Relaxed structures: Zr3TiSi4

In Zr3TiSi4, every Ti atom was replaced by Ni, Hf or Pt. Each began in the structure of Zr3TiSi4, and the atoms and the lattice relaxed within its symmetry.

Zr3TiSi4 (Pm), relaxed in PBEsol (VASP):
{"group": "Pm", "cell": {"a": 5.215, "b": 3.737, "c": 6.841, "beta": 90.6}, "sites": [["Si", "1a", 0.6394, 0, 0.9541], ["Si", "1a", 0.8663, 0, 0.4612], ["Si", "1b", 0.1401, 0.5, 0.554], ["Si", "1b", 0.3533, 0.5, 0.0323], ["Ti", "1a", 0.1244, 0, 0.8238], ["Zr", "1a", 0.3741, 0, 0.3236], ["Zr", "1b", 0.6284, 0.5, 0.6762], ["Zr", "1b", 0.874, 0.5, 0.1748]]}

Zr3TiSi4 (Pm), relaxed in PBE (CP2K):
{"group": "Pm", "cell": {"a": 5.259, "b": 3.759, "c": 6.923, "beta": 90.49}, "sites": [["Si", "1a", 0.6405, 0, 0.9537], ["Si", "1a", 0.8654, 0, 0.4602], ["Si", "1b", 0.14, 0.5, 0.5541], ["Si", "1b", 0.3533, 0.5, 0.0334], ["Ti", "1a", 0.1242, 0, 0.824], ["Zr", "1a", 0.3746, 0, 0.3237], ["Zr", "1b", 0.6275, 0.5, 0.6762], ["Zr", "1b", 0.8743, 0.5, 0.1746]]}

Zr3NiSi4 (Pm), relaxed in PBEsol (VASP):
{"group": "Pm", "cell": {"a": 5.11, "b": 3.707, "c": 7.007, "beta": 98.94}, "sites": [["Ni", "1a", 0.2201, 0, 0.7486], ["Si", "1a", 0.5804, 0, 0.9768], ["Si", "1a", 0.8734, 0, 0.4881], ["Si", "1b", 0.1893, 0.5, 0.5529], ["Si", "1b", 0.2326, 0.5, 0.984], ["Zr", "1a", 0.3632, 0, 0.318], ["Zr", "1b", 0.7084, 0.5, 0.7212], ["Zr", "1b", 0.8326, 0.5, 0.2104]]}

Zr3NiSi4 (Pm), relaxed in PBE (CP2K):
{"group": "Pm", "cell": {"a": 5.166, "b": 3.728, "c": 7.09, "beta": 98.98}, "sites": [["Ni", "1a", 0.2196, 0, 0.7489], ["Si", "1a", 0.5794, 0, 0.9767], ["Si", "1a", 0.8733, 0, 0.4877], ["Si", "1b", 0.19, 0.5, 0.5513], ["Si", "1b", 0.231, 0.5, 0.9862], ["Zr", "1a", 0.3651, 0, 0.3187], ["Zr", "1b", 0.7081, 0.5, 0.7206], ["Zr", "1b", 0.8336, 0.5, 0.2099]]}

Zr3PtSi4 (Pm), relaxed in PBE (CP2K):
{"group": "Pm", "cell": {"a": 5.253, "b": 3.821, "c": 7.044, "beta": 97.67}, "sites": [["Pt", "1a", 0.0546, 0, 0.9152], ["Si", "1a", 0.5885, 0, 0.9324], ["Si", "1a", 0.9012, 0, 0.463], ["Si", "1b", 0.1874, 0.5, 0.5366], ["Si", "1b", 0.3287, 0.5, 0.0041], ["Zr", "1a", 0.3908, 0, 0.299], ["Zr", "1b", 0.6934, 0.5, 0.6741], ["Zr", "1b", 0.8554, 0.5, 0.1755]]}

Zr3NiSi4 (Pm), held on the lattice of Zr3TiSi4, relaxed in PBEsol (VASP):
{"group": "Pm", "cell": {"a": 5.215, "b": 3.737, "c": 6.841, "beta": 90.6}, "sites": [["Ni", "1a", 0.1419, 0, 0.8721], ["Si", "1a", 0.6428, 0, 0.9408], ["Si", "1a", 0.8679, 0, 0.4519], ["Si", "1b", 0.1317, 0.5, 0.5709], ["Si", "1b", 0.3423, 0.5, 0.0188], ["Zr", "1a", 0.3793, 0, 0.3114], ["Zr", "1b", 0.6286, 0.5, 0.6677], ["Zr", "1b", 0.8654, 0.5, 0.1663]]}

Zr3NiSi4 (Pm), held on the lattice of Zr3TiSi4, relaxed in PBE (CP2K):
{"group": "Pm", "cell": {"a": 5.259, "b": 3.759, "c": 6.922, "beta": 90.49}, "sites": [["Ni", "1a", 0.1384, 0, 0.8785], ["Si", "1a", 0.6466, 0, 0.9399], ["Si", "1a", 0.8666, 0, 0.4502], ["Si", "1b", 0.1299, 0.5, 0.5671], ["Si", "1b", 0.3453, 0.5, 0.0207], ["Zr", "1a", 0.3795, 0, 0.311], ["Zr", "1b", 0.6268, 0.5, 0.6673], ["Zr", "1b", 0.8669, 0.5, 0.1654]]}
